Relaxed structures: CuN3C3H4Cl

One point defect at a time was put into CuN3C3H4Cl: Cu-on-C antisite (site 1 of 3); C interstitial; Cu interstitial. The perfect cell has 24 atoms. Its lattice was held, and the atoms relaxed.

CuN3C3H4Cl (P-1), relaxed in rVV10:
{"group": "P-1", "cell": {"a": 6.586, "b": 6.656, "c": 6.706, "alpha": 80.81, "beta": 66.34, "gamma": 87.5}, "sites": [["C", "2i", 0.2568, 0.8035, 0.7907], ["C", "2i", 0.2963, 0.1345, 0.7166], ["C", "2i", 0.4581, 0.0472, 0.1056], ["Cl", "2i", 0.2861, 0.5325, 0.2953], ["Cu", "2i", 0.006, 0.2668, 0.4719], ["H", "2i", 0.281, 0.6464, 0.8484], ["H", "2i", 0.3095, 0.964, 0.2303], ["H", "2i", 0.3606, 0.287, 0.6982], ["H", "2i", 0.4201, 0.2083, 0.0754], ["N", "2i", 0.1206, 0.8712, 0.6944], ["N", "2i", 0.145, 0.0847, 0.6487], ["N", "2i", 0.3707, 0.963, 0.8056]]}

CuN3C3H4Cl (P-1), relaxed in r2SCAN+D3(BJ):
{"group": "P-1", "cell": {"a": 6.527, "b": 6.586, "c": 6.637, "alpha": 81.35, "beta": 66.52, "gamma": 87.77}, "sites": [["C", "2i", 0.255, 0.8031, 0.7894], ["C", "2i", 0.2964, 0.1343, 0.7164], ["C", "2i", 0.4582, 0.0474, 0.1064], ["Cl", "2i", 0.2811, 0.5321, 0.2978], ["Cu", "2i", 0.0059, 0.2678, 0.4757], ["H", "2i", 0.278, 0.6456, 0.8471], ["H", "2i", 0.3095, 0.9638, 0.2305], ["H", "2i", 0.3615, 0.287, 0.6988], ["H", "2i", 0.4196, 0.2086, 0.0775], ["N", "2i", 0.1189, 0.8713, 0.6933], ["N", "2i", 0.1444, 0.0842, 0.6484], ["N", "2i", 0.3702, 0.9626, 0.8049]]}

A neutral Cu-on-C antisite (site 1 of 3) in CuN3C3H4Cl (P-1), 24-atom cell, spin-polarized, relaxed in rVV10 (doubtful: the result may have an error that comes from the set-up or the analysis):
24
Lattice="6.5857 -0.0657 0.0621 0.3558 6.6461 0.0383 2.6429 0.8954 6.0976" pbc="T T T"
H 3.106 1.609 0.419
C 3.384 0.573 0.638
H 5.47 2.581 0.93
N 4.72 0.574 1.239
C 5.634 1.582 1.318
H 3.039 6.802 1.41
Cl 2.562 3.925 1.458
C 5.668 6.127 1.832
N 6.737 1.141 1.912
H 5.187 5.162 1.95
N 6.883 6.445 2.238
Cu 1.58 2.199 2.959
Cu 8.138 5.309 3.276
N 2.766 0.935 3.932
H 4.356 2.303 4.227
Cl 6.781 3.673 4.226
N 2.695 6.377 4.306
C 3.997 1.286 4.404
H 6.631 1.116 4.699
N 5.054 6.987 5.043
H 3.304 4.074 5.335
Cu 4.047 5.385 5.391
C 6.397 7.255 5.512
H 6.876 6.29 5.721

A neutral Cu-on-C antisite (site 1 of 3) in CuN3C3H4Cl (P-1), 24-atom cell, spin-polarized, relaxed in r2SCAN+D3(BJ) (doubtful: the result may have an error that comes from the set-up or the analysis):
24
Lattice="6.5259 -0.0804 0.0515 0.3373 6.5771 0.0107 2.6072 0.8557 6.0432" pbc="T T T"
H 3.076 1.581 0.419
C 3.354 0.554 0.637
H 5.434 2.541 0.918
N 4.679 0.553 1.233
C 5.591 1.55 1.307
Cl 2.43 3.884 1.376
H 2.995 6.715 1.375
C 5.598 6.046 1.798
N 6.682 1.105 1.896
H 5.114 5.09 1.92
N 6.805 6.358 2.198
Cu 1.564 2.161 2.95
Cu 8.044 5.212 3.2
N 2.748 0.902 3.874
H 4.341 2.242 4.154
Cl 6.742 3.601 4.175
N 2.664 6.278 4.216
C 3.965 1.241 4.342
H 6.574 1.052 4.659
N 4.982 6.881 4.972
H 3.206 4.048 5.242
Cu 3.958 5.328 5.317
C 6.315 7.133 5.438
H 6.784 6.172 5.648

A neutral C interstitial in CuN3C3H4Cl (P-1), 24-atom cell, spin-polarized, relaxed in rVV10:
25
Lattice="6.5857 -0.0657 0.0621 0.3558 6.6461 0.0383 2.6429 0.8954 6.0976" pbc="T T T"
H 3.095 1.479 0.423
C 3.356 0.435 0.636
H 5.318 2.493 0.899
N 4.72 0.439 1.183
C 5.57 1.504 1.265
H 3.036 6.684 1.441
C 5.736 6.034 1.792
N 6.696 1.143 1.869
H 5.307 5.045 1.921
Cl 2.994 3.886 1.952
N 6.93 6.423 2.21
Cu 1.457 2.275 2.813
Cu 8.233 5.342 3.333
N 2.757 1.196 3.886
H 4.461 2.485 4.107
C 3.978 1.526 4.283
Cl 6.792 3.717 4.287
N 2.884 6.521 4.298
H 6.618 0.865 4.711
C 4.002 6.075 4.967
N 4.929 7.129 4.959
C 4.177 4.841 5.537
C 6.285 7.117 5.507
H 3.472 4.019 5.585
H 6.538 6.073 5.718

A neutral C interstitial in CuN3C3H4Cl (P-1), 24-atom cell, spin-polarized, relaxed in r2SCAN+D3(BJ):
25
Lattice="6.5259 -0.0804 0.0515 0.3373 6.5771 0.0107 2.6072 0.8557 6.0432" pbc="T T T"
H 3.065 1.451 0.425
C 3.328 0.415 0.632
H 5.267 2.46 0.903
N 4.683 0.417 1.169
C 5.524 1.476 1.256
H 2.994 6.594 1.404
C 5.68 5.949 1.736
N 6.643 1.114 1.848
Cl 2.966 3.833 1.95
H 5.257 4.964 1.858
N 6.865 6.336 2.148
Cu 1.44 2.253 2.794
Cu 8.143 5.251 3.239
N 2.727 1.166 3.834
H 4.438 2.424 4.044
C 3.942 1.481 4.226
Cl 6.754 3.655 4.231
N 2.822 6.442 4.225
H 6.547 0.813 4.663
C 3.919 5.995 4.893
N 4.854 7.021 4.882
C 6.2 6.999 5.426
H 3.352 3.949 5.508
C 4.053 4.765 5.478
H 6.449 5.96 5.631

A neutral Cu interstitial in CuN3C3H4Cl (P-1), 24-atom cell, spin-polarized, relaxed in rVV10:
25
Lattice="6.5857 -0.0657 0.0621 0.3558 6.6461 0.0383 2.6429 0.8954 6.0976" pbc="T T T"
H 3.052 1.575 0.287
C 3.278 0.542 0.565
H 5.422 2.483 0.844
N 4.602 0.508 1.176
C 5.571 1.467 1.191
H 2.547 0.208 1.317
Cu 1.425 4.903 1.306
N 6.685 0.976 1.725
C 5.517 6.033 1.746
H 4.987 5.094 1.885
Cl 3.077 3.557 2.026
N 6.79 6.261 2.049
Cu 1.39 1.904 2.879
H 4.216 2.295 4.047
Cl 6.503 3.546 4.018
N 2.593 0.919 4.095
Cu 8.096 4.982 4.196
C 3.833 1.319 4.324
N 2.828 6.259 4.636
H 6.567 0.906 4.665
H 4.441 4.927 5.027
N 4.923 7.003 4.957
C 4.038 5.914 5.306
C 6.258 7.155 5.483
H 6.615 6.154 5.761

A neutral Cu interstitial in CuN3C3H4Cl (P-1), 24-atom cell, spin-polarized, relaxed in r2SCAN+D3(BJ):
25
Lattice="6.5259 -0.0804 0.0515 0.3373 6.5771 0.0107 2.6072 0.8557 6.0432" pbc="T T T"
H 3.014 1.532 0.299
C 3.25 0.508 0.569
H 5.375 2.442 0.814
N 4.569 0.482 1.166
C 5.528 1.436 1.168
H 2.532 0.167 1.321
Cu 1.388 4.868 1.256
N 6.636 0.956 1.699
C 5.464 5.954 1.716
H 4.942 5.023 1.868
Cl 2.986 3.525 2
N 6.727 6.193 2.01
Cu 1.374 1.915 2.87
Cl 6.442 3.467 3.937
N 2.563 0.899 4.047
H 4.193 2.242 3.998
Cu 8.01 4.906 4.038
C 3.797 1.279 4.274
H 6.508 0.838 4.63
N 2.761 6.185 4.557
N 4.85 6.894 4.881
H 4.338 4.841 4.958
C 3.951 5.829 5.235
C 6.175 7.024 5.408
H 6.516 6.025 5.68
